Tetragonal SrGeS2 from first principles

SrGeS2 was built from CaGeTe2 (P4/mmm) by replacing Ca by Mg, then replacing Te by S, then replacing Mg by Sr.

How was it computed?
VASP relaxed the cell in r2SCAN, with PBE PAW potentials (S, Ge_d, Sr_sv), a 500 eV cutoff, Gaussian smearing of 0.1 eV. That geometry also served for the hybrid HSE06 (VASP). A copy was also relaxed with PBEsol (VASP).

Computing times, on virtual CPUs of a shared Intel Xeon server
Method | k-points | One run
r2SCAN (VASP) | 10×10×7 | not given
r2SCAN (GPAW) | 10×10×7 | 2.7 min on 2 CPUs
PBEsol (VASP) | 10×10×7 | not given
LAK (VASP) | 10×10×7 | not given
HSE06 (VASP) | 10×10×6 | not given
M06-SX (VASP) | 4×4×3 | not given
RPA@r2SCAN (VASP) | n/a | not given
One run is the wall time to compute the 4-atom cell from scratch, at fixed geometry with those k-points, plus any analysis of its bands, orbitals and charges, which differs between methods. HSE06 (VASP) takes its exact exchange from every second k-point along each axis. Semilocal runs correct the energies, forces and stresses of M06-SX (VASP) for a coarse k-mesh, and a single run's time leaves them out. The RPA's time for a cell covers about twenty starts of its program, on the primitive cell and several k-meshes, which count as one run.

A machine-learned potential finds that this structure, once disturbed, distorts and gains at least 122 meV per atom. The formation energy's elemental references include the S8 molecule.

What does the calculation predict?
Property | r2SCAN | HSE06 | PBEsol
Band gap (eV) | 0.83 | 1.17 | 0.59
Formation energy (eV/atom) | −1.209 | n/a | −1.135
Volume per atom (Å³) | 24.12 | n/a | 23.28
Bulk modulus (GPa) | 60 | n/a | 62
Harmonic-mean electron mass (m_e) | 0.167 | n/a | 0.146
Harmonic-mean hole mass (m_e) | 0.12 | n/a | 0.10

In r2SCAN the gap is direct; the valence edge is mainly S p and Ge s; the conduction edge is mainly Ge p and S s. The hybrid M06-SX in the program VASP disagrees on the band gap, giving 1.54 eV.

What is known of its stability?
At 0 K, PBEsol finds it unstable, with imaginary vibration at the zone centre (down to 186i cm⁻¹). The RPA's numerical error is about 5 meV per atom in a crystal with a clear gap and 15 in one without, or at times three times that, so it doesn't resolve smaller differences. In RPA@r2SCAN (VASP), at the r2SCAN geometry, this crystal's formation energy from the elements is −1.265 eV/atom.

Where are the atoms?
The crystal is tetragonal (P4/mmm). Its primitive cell in fractional coordinates:
a, b, c = 4.089, 4.089, 5.77 Å; α, β, γ = 90°, 90°, 90°
Sr 0 0 0
Ge 0.5 0.5 0.5
S 0 0 0.5
S 0.5 0.5 0

Sr has 6 S at 2.89 Å; Ge has 6 S at 2.89 Å.